Crystal record: Ho2Mn3B6 (Cmmm)

The starting structure is that of Er2Ni3B6 (Cmmm), with Er replaced by Ho, and Ni replaced by Mn.

Method
VASP relaxed the atoms and the lattice in PBE, with PBE PAW potentials (B, Mn_pv, Ho_3), a 520 eV cutoff, Gaussian smearing of 0.1 eV and 8×5×2 k-points along the computed cell's own vectors. The spins are collinear and spin–orbit coupling is left out, so no moment has an orbital part. An atom's moment is the part within a sphere round it, so the atoms' moments needn't add up to the cell's. In a test, such moments on V to Ni lay typically 0.2 to 0.4 μB from measured ordered moments. In a test, a search of spin orders like the one below ended with antiparallel spins for three in four known antiferromagnets, and with parallel ones for seven in eight ferromagnets.

Computing times, on virtual CPUs of a shared server
Method | k-points | Work | Runs | Total CPU time
PBE (VASP) | 8×5×2 | 1 cell of 22 atoms, relaxed | 9 | 3.9 h
A total includes any relaxation, mostly from another method's geometry, and further runs for band edges, spin states, other properties or references, whose cells and meshes can differ.

The 4f electrons of Ho are frozen in the core, as in Ho³⁺, so no computed moment includes theirs. By Hund's rules the free ion has 10 μB, from spin and orbit together, and a crystal's field can lower that. The PBE formation energy is against the pure elements, each relaxed by the same method, and has no fitted corrections. In a test on known compounds, such values lay typically 0.05 eV per atom from measured enthalpies, and over 0.18 in one case of ten. It doesn't show whether the crystal is stable against other compounds.

Structure
The crystal is orthorhombic (Cmmm). Its 22-atom cell in fractional coordinates:
a, b, c = 3.551, 5.823, 11.647 Å; α, β, γ = 100.69°, 90°, 90°
B 0.5 0.121 0.0605
B 0.5 0.879 0.4395
B 0.5 0.1129 0.2105
B 0.5 0.8871 0.2895
B 0.5 0.421 0.0565
B 0.5 0.579 0.4435
B 0.5 0.121 0.5605
B 0.5 0.879 0.9395
B 0.5 0.1129 0.7105
B 0.5 0.8871 0.7895
B 0.5 0.421 0.5565
B 0.5 0.579 0.9435
Mn 0 0.6927 0.3464
Mn 0 0.3073 0.1536
Mn 0.5 0.5 0.25
Mn 0 0.6927 0.8464
Mn 0 0.3073 0.6536
Mn 0.5 0.5 0.75
Ho 0 0.792 0.104
Ho 0 0.208 0.396
Ho 0 0.792 0.604
Ho 0 0.208 0.896

Spin moments in μB, without the 4f electrons of Ho, in the same order of atoms:
PBE: −0.02 −0.02 −0.02 −0.02 −0.01 −0.01 0.02 0.02 0.02 0.02 0.01 0.01 1.40 1.40 −1.66 −1.40 −1.40 1.66 0.01 0.01 −0.01 −0.01

Results
Property | Method and value
Net spin moment of the 22-atom cell, without the 4f electrons of Ho | PBE gives 0.00 μB
Formation energy | PBE gives −0.482 eV/atom
Volume | PBE gives 10.76 Å³ per atom

In PBE the state given has antiparallel spins that cancel, and no gap or one of under 0.1 eV. Its spins started with sizes of 4 μB on Mn. The cell was doubled to hold this order. The crystal was first relaxed from a start with parallel spins, and two other patterns of signs were then tried at that geometry. The lower lay 56 meV per atom of Mn below the first state, so it was relaxed in its turn and is the one given. The first had parallel spins, with a net moment of 6.50 μB for this cell. An order that wasn't tried may lie lower. The relaxation kept the symmetry of the atoms and their starting spins. Any distortions of under 0.02 Å were then averaged out.